Relaxed structures: YNbSi4

One point defect at a time was put into YNbSi4: Y vacancy; Si-on-Nb antisite; Nb interstitial. The perfect cell has 30 atoms. Its lattice was held, and the atoms relaxed.

A neutral Y vacancy in YNbSi4 (Amm2), 30-atom cell, relaxed in PBE (VASP):
29
Lattice="7.3349 3.6692 0 3.6674 -7.3384 0 -3.6674 -1.8346 -7.7023" pbc="T T T"
Si 0 0 -6.866
Si -0.029 -3.677 -6.784
Si 3.697 -3.662 -6.784
Si 0 -7.364 -6.72
Si 3.668 0.025 -6.72
Nb 1.848 -5.502 -6.066
Nb 1.819 -1.836 -6.066
Nb 5.501 -1.835 -6.072
Nb 5.47 -5.511 -6.048
Nb -1.803 -1.827 -6.048
Si 1.875 -7.338 -3.957
Si 3.656 -5.531 -3.991
Si 1.834 -3.669 -4.028
Si 5.484 -3.664 -4.013
Si 0.012 -1.807 -3.991
Si 3.662 -1.826 -4.026
Si 7.341 -1.844 -4.026
Si 1.792 0 -3.957
Si 5.518 -0.005 -4.013
Si 3.667 1.835 -4.028
Y 7.267 -3.7 -1.686
Y 3.735 0.031 -1.686
Y 3.625 -3.658 -1.649
Y 7.377 -0.011 -1.649
Si 5.386 -5.672 -0.617
Si 9.26 -2.009 -0.601
Si 1.742 -1.66 -0.601
Si 5.616 2.003 -0.617
Si 5.501 -1.835 -0.534

A neutral Si-on-Nb antisite in YNbSi4 (Amm2), 30-atom cell, relaxed in PBE (VASP):
30
Lattice="7.3349 3.6692 0 3.6674 -7.3384 0 -3.6674 -1.8346 -7.7023" pbc="T T T"
Si 3.595 -7.362 -6.783
Si 3.612 -3.632 -6.796
Si 3.616 0.01 -6.789
Si 0.034 -7.214 -6.623
Si 0.045 -3.784 -6.63
Nb 5.425 -5.513 -6.077
Nb -1.902 -1.892 -6.089
Nb 1.788 -1.77 -6.083
Nb 5.468 -1.811 -6.08
Si 2.339 -5.486 -5.802
Si 1.793 -7.356 -4.103
Si 7.291 -5.516 -4.055
Si 1.792 -3.639 -4.089
Si -0.055 -1.83 -4.069
Si 7.269 -1.813 -4.089
Si 5.469 -3.645 -4.019
Si 3.62 -1.819 -4.037
Si 1.816 -0.008 -4.016
Si 5.442 0.005 -4.016
Si 3.79 -5.5 -3.887
Y 3.606 -3.653 -1.678
Y 7.322 -3.642 -1.733
Y -0.022 -0.03 -1.681
Y 3.613 0.021 -1.68
Y 7.308 -0.002 -1.694
Si 5.449 1.85 -0.56
Si 5.425 -5.47 -0.529
Si 9.183 -1.855 -0.485
Si 1.838 -1.834 -0.491
Si 5.431 -1.843 -0.53

A neutral Nb interstitial in YNbSi4 (Amm2), 30-atom cell, relaxed in PBE (VASP):
31
Lattice="7.3349 3.6692 0 3.6674 -7.3384 0 -3.6674 -1.8346 -7.7023" pbc="T T T"
Si 3.667 0 -6.781
Si 0.01 -7.333 -6.667
Si 3.655 -7.335 -6.7
Si 0.012 -3.673 -6.7
Si 3.657 -3.675 -6.667
Nb 5.549 -5.539 -6.112
Nb -1.841 -1.885 -6.103
Nb 1.841 -1.784 -6.103
Nb 5.453 -1.8 -6.112
Nb 1.834 -5.504 -6.002
Si 1.811 -7.617 -4.089
Si 3.934 -5.522 -4.123
Si 5.501 -3.669 -4.06
Si 1.856 -3.391 -4.089
Si 0 -1.835 -4.062
Si 7.069 -1.816 -4.123
Si 3.697 -1.791 -4.048
Si 1.879 -0.024 -4.031
Si 5.456 0.024 -4.031
Si 3.638 1.791 -4.048
Nb 1.834 -5.504 -2.939
Y 7.272 -3.719 -1.651
Y 3.73 -3.62 -1.651
Y 3.667 0 -1.66
Y 0.066 -0.041 -1.635
Y 7.268 0.041 -1.635
Si 5.491 -5.496 -0.471
Si 1.861 -1.859 -0.537
Si 5.512 -1.842 -0.471
Si 9.169 -1.835 -0.458
Si 5.474 1.859 -0.537
